Orthorhombic BaCuZn2 from first principles

The starting structure is a calculated one from the Alexandria database (agm002335560).

Method
We optimised the atoms and lattice with plane-wave r2SCAN in VASP, keeping the symmetry. For comparison we relaxed it with PBEsol (GPAW) and the machine-learned potential PET-OMat-S.

Computing times, on virtual CPUs of a shared Intel Xeon server
Method | k-points | One run
r2SCAN (VASP) | 9×9×5 | not given
r2SCAN (GPAW) | 9×9×5 | 7.8 min on 8 CPUs
PBEsol (GPAW) | 9×9×5 | 2.8 min on 8 CPUs
TM (VASP) | 9×9×5 | not given
PET-OMat-S | n/a | under 1 s on 1 CPU
One run is the wall time to compute the 8-atom cell from scratch, at fixed geometry with those k-points, plus any analysis of its bands, orbitals and charges, which differs between methods.

The density of states is a broadened average over interpolated bands, and can be 20% or more from the value at the Fermi level itself.

Structure
data_BaCuZn2
_symmetry_space_group_name_H-M 'Cmcm'
_symmetry_Int_Tables_number 63
_cell_length_a 4.12
_cell_length_b 11.756
_cell_length_c 7.507
_cell_angle_alpha 90
_cell_angle_beta 90
_cell_angle_gamma 90
loop_
_atom_site_label
_atom_site_fract_x
_atom_site_fract_y
_atom_site_fract_z
Cu1 0 0.2335 0.25
Zn1 0 0.6948 0.0658
Ba1 0 0.0352 0.75

Stability
At 0 K, PET-OMat-S finds no imaginary vibration in a supercell of 64 atoms.

Properties
Property | Method and value
Formation energy (eV/atom) | r2SCAN gives −0.193, PBEsol gives −0.149, PET-OMat-S gives −0.173
Volume per atom (Å³) | r2SCAN gives 22.72, PBEsol gives 21.95, PET-OMat-S gives 23.30
Bulk modulus (GPa) | PET-OMat-S gives 41
Density of states at E_F (states/eV per atom) | r2SCAN gives 0.46, PBEsol gives 0.50

It has no band gap in r2SCAN.